Computed properties of VNiGeSi (Pm)

VNiGeSi was built from CoNiGeSi (Pm; itself made from NiGe by substitution) by replacing Co by V.

PBEsol: plane-wave DFT (VASP), gave the structure
SevenNet-0: machine-learned potential, relaxed for itself

Computing times, on virtual CPUs of a shared server
Method | k-points | One run
PBEsol (VASP) | 7×11×6 | 2.1 min on 4 CPUs
SevenNet-0 | n/a | under 1 s on 1 CPU
One run is the wall time to compute the 8-atom cell from scratch, at fixed geometry with those k-points, plus any analysis of its bands, orbitals and charges, which differs between methods.

The density of states is a broadened average over interpolated bands, and can be 20% or more from the value at the Fermi level itself. The properties listed below are for a state with no moment on Ni.

Method | Formation energy (eV/atom) | Volume per atom (Å³) | Bulk modulus (GPa) | Density of states at E_F (states/eV per atom)
PBEsol | −0.270 | 13.47 | n/a | 0.46
SevenNet-0 | −0.336 | 13.90 | 160 | n/a

It has no band gap in PBEsol, and the states at the Fermi level are mainly V d and Ni d.

At 0 K, SevenNet-0 finds no imaginary vibration in a supercell of 16 atoms.

The crystal is monoclinic (Pm). Its primitive cell in JSON:
{"lattice_angstrom": [[-0.0303, 0.0, -5.5443], [0.0, -3.216, 0.0], [-6.044, 0.0, -0.0065]], "species": ["Si", "Si", "V", "V", "Ni", "Ni", "Ge", "Ge"], "fractional": [[0.6877, 0.0, 0.0681], [0.1571, 0.0, 0.4175], [0.4966, 0.0, 0.6535], [0.4954, 0.5, 0.3382], [0.0074, 0.0, 0.8133], [0.9913, 0.5, 0.1922], [0.3243, 0.5, 0.9359], [0.8404, 0.5, 0.5812]]}